Relaxed structures: Mo3Ir

The amount of Hf in Mo3Ir was varied, by putting it in place of one Mo atom in cells of 32, 16 and 8 atoms. In each cell the atoms and the lattice relaxed.

Mo3Ir (Pm-3n), relaxed in AM05 (VASP):
{"group": "Pm-3n", "cell": {"a": 4.933}, "sites": [["Ir", "2a", 0, 0, 0], ["Mo", "6c", 0, 0.5, 0.25]]}

Mo3Ir (Pm-3n), relaxed in r2SCAN+D3(BJ)-ATM (our DFT code):
{"group": "Pm-3n", "cell": {"a": 4.956}, "sites": [["Ir", "2a", 0, 0, 0], ["Mo", "6c", 0, 0.5, 0.25]]}

Mo3Ir (Pm-3n), relaxed in BLYP (SIESTA):
{"group": "Pm-3n", "cell": {"a": 5.061}, "sites": [["Ir", "2a", 0, 0, 0], ["Mo", "6c", 0, 0.5, 0.25]]}

Hf substituting for Mo in Mo3Ir (Pm-3n), 4.17% Hf, relaxed in r2SCAN (our DFT code):
{"group": "I-4m2", "cell": {"a": 9.959, "c": 9.977}, "sites": [["Hf", "2a", 0, 0, 0], ["Ir", "8i", 0, 0.2462, 0.3758], ["Ir", "8i", 0, 0.2481, 0.8753], ["Mo", "2b", 0, 0, 0.5], ["Mo", "2c", 0, 0.5, 0.25], ["Mo", "2d", 0, 0.5, 0.75], ["Mo", "4e", 0, 0, 0.2563], ["Mo", "4f", 0, 0.5, 0.5008], ["Mo", "16j", 0.1247, 0.2529, 0.6251], ["Mo", "16j", 0.1252, 0.2547, 0.1263]]}

Hf substituting for Mo in Mo3Ir (Pm-3n), 4.17% Hf, relaxed in PBEsol (our DFT code):
{"group": "I-4m2", "cell": {"a": 9.905, "c": 9.92}, "sites": [["Hf", "2a", 0, 0, 0], ["Ir", "8i", 0, 0.2479, 0.3758], ["Ir", "8i", 0, 0.2494, 0.8753], ["Mo", "2b", 0, 0, 0.5], ["Mo", "2c", 0, 0.5, 0.25], ["Mo", "2d", 0, 0.5, 0.75], ["Mo", "4e", 0, 0, 0.2559], ["Mo", "4f", 0, 0.5, 0.5008], ["Mo", "16j", 0.1248, 0.2515, 0.6253], ["Mo", "16j", 0.1251, 0.2538, 0.1262]]}

Hf substituting for Mo in Mo3Ir (Pm-3n), 4.17% Hf, relaxed in r2SCAN+D3(BJ)-ATM (our DFT code):
{"group": "I-4m2", "cell": {"a": 9.937, "c": 9.954}, "sites": [["Hf", "2a", 0, 0, 0], ["Ir", "8i", 0, 0.2467, 0.3758], ["Ir", "8i", 0, 0.2483, 0.8754], ["Mo", "2b", 0, 0, 0.5], ["Mo", "2c", 0, 0.5, 0.25], ["Mo", "2d", 0, 0.5, 0.75], ["Mo", "4e", 0, 0, 0.2563], ["Mo", "4f", 0, 0.5, 0.5008], ["Mo", "16j", 0.1247, 0.2525, 0.6252], ["Mo", "16j", 0.1252, 0.2543, 0.1263]]}

Hf substituting for Mo in Mo3Ir (Pm-3n), 4.17% Hf, relaxed in HSE06 (our DFT code):
{"group": "I-4m2", "cell": {"a": 9.917, "c": 9.917}, "sites": [["Hf", "2a", 0, 0, 0], ["Ir", "8i", 0, 0.2412, 0.3753], ["Ir", "8i", 0, 0.245, 0.8738], ["Mo", "2b", 0, 0, 0.5], ["Mo", "2c", 0, 0.5, 0.25], ["Mo", "2d", 0, 0.5, 0.75], ["Mo", "4e", 0, 0, 0.2566], ["Mo", "4f", 0, 0.5, 0.5009], ["Mo", "16j", 0.1248, 0.2563, 0.6244], ["Mo", "16j", 0.1255, 0.2581, 0.1257]]}

Hf substituting for Mo in Mo3Ir (Pm-3n), 8.33% Hf, relaxed in r2SCAN (our DFT code):
{"group": "I-42m", "cell": {"a": 7.057, "c": 10.027}, "sites": [["Hf", "2a", 0, 0, 0], ["Ir", "8i", 0.2494, 0.2494, 0.3774], ["Mo", "2b", 0, 0, 0.5], ["Mo", "4e", 0, 0, 0.2568], ["Mo", "16j", 0.1229, 0.3728, 0.6272]]}

Hf substituting for Mo in Mo3Ir (Pm-3n), 8.33% Hf, relaxed in PBEsol (our DFT code):
{"group": "I-42m", "cell": {"a": 7.019, "c": 9.964}, "sites": [["Hf", "2a", 0, 0, 0], ["Ir", "8i", 0.2496, 0.2496, 0.3761], ["Mo", "2b", 0, 0, 0.5], ["Mo", "4e", 0, 0, 0.2562], ["Mo", "16j", 0.1225, 0.3724, 0.6266]]}

Hf substituting for Mo in Mo3Ir (Pm-3n), 8.33% Hf, relaxed in r2SCAN+D3(BJ)-ATM (our DFT code):
{"group": "I-42m", "cell": {"a": 7.042, "c": 10.004}, "sites": [["Hf", "2a", 0, 0, 0], ["Ir", "8i", 0.2494, 0.2494, 0.3776], ["Mo", "2b", 0, 0, 0.5], ["Mo", "4e", 0, 0, 0.2567], ["Mo", "16j", 0.1231, 0.3728, 0.6273]]}

Hf substituting for Mo in Mo3Ir (Pm-3n), 8.33% Hf, relaxed in HSE06 (our DFT code):
{"group": "I-42m", "cell": {"a": 7.02, "c": 10.0}, "sites": [["Hf", "2a", 0, 0, 0], ["Ir", "8i", 0.2471, 0.2471, 0.3812], ["Mo", "2b", 0, 0, 0.5], ["Mo", "4e", 0, 0, 0.2572], ["Mo", "16j", 0.1241, 0.3737, 0.6292]]}

Hf substituting for Mo in Mo3Ir (Pm-3n), 16.7% Hf, relaxed in r2SCAN (our DFT code):
{"group": "P-4m2", "cell": {"a": 5.013, "c": 5.054}, "sites": [["Hf", "1a", 0, 0, 0], ["Ir", "2g", 0, 0.5, 0.2424], ["Mo", "1d", 0, 0, 0.5], ["Mo", "4k", 0.2495, 0.5, 0.7424]]}

Hf substituting for Mo in Mo3Ir (Pm-3n), 16.7% Hf, relaxed in PBEsol (our DFT code):
{"group": "P-4m2", "cell": {"a": 4.986, "c": 5.021}, "sites": [["Hf", "1a", 0, 0, 0], ["Ir", "2g", 0, 0.5, 0.2441], ["Mo", "1d", 0, 0, 0.5], ["Mo", "4k", 0.2495, 0.5, 0.7432]]}

Hf substituting for Mo in Mo3Ir (Pm-3n), 16.7% Hf, relaxed in AM05 (VASP):
{"group": "P-4m2", "cell": {"a": 4.979, "c": 5.009}, "sites": [["Hf", "1a", 0, 0, 0], ["Ir", "2g", 0, 0.5, 0.2436], ["Mo", "1d", 0, 0, 0.5], ["Mo", "4k", 0.2495, 0.5, 0.7432]]}

Hf substituting for Mo in Mo3Ir (Pm-3n), 16.7% Hf, relaxed in r2SCAN+D3(BJ)-ATM (our DFT code):
{"group": "P-4m2", "cell": {"a": 5.002, "c": 5.041}, "sites": [["Hf", "1a", 0, 0, 0], ["Ir", "2g", 0, 0.5, 0.2422], ["Mo", "1d", 0, 0, 0.5], ["Mo", "4k", 0.2495, 0.5, 0.7426]]}

Hf substituting for Mo in Mo3Ir (Pm-3n), 16.7% Hf, relaxed in HSE06 (our DFT code):
{"group": "P-4m2", "cell": {"a": 4.99, "c": 5.038}, "sites": [["Hf", "1a", 0, 0, 0], ["Ir", "2g", 0, 0.5, 0.2407], ["Mo", "1d", 0, 0, 0.5], ["Mo", "4k", 0.2494, 0.5, 0.7418]]}

Hf substituting for Mo in Mo3Ir (Pm-3n), 16.7% Hf, relaxed in BLYP (SIESTA):
{"group": "P-4m2", "cell": {"a": 5.105, "c": 5.157}, "sites": [["Hf", "1a", 0, 0, 0], ["Ir", "2g", 0, 0.5, 0.2397], ["Mo", "1d", 0, 0, 0.5], ["Mo", "4k", 0.249, 0.5, 0.7406]]}
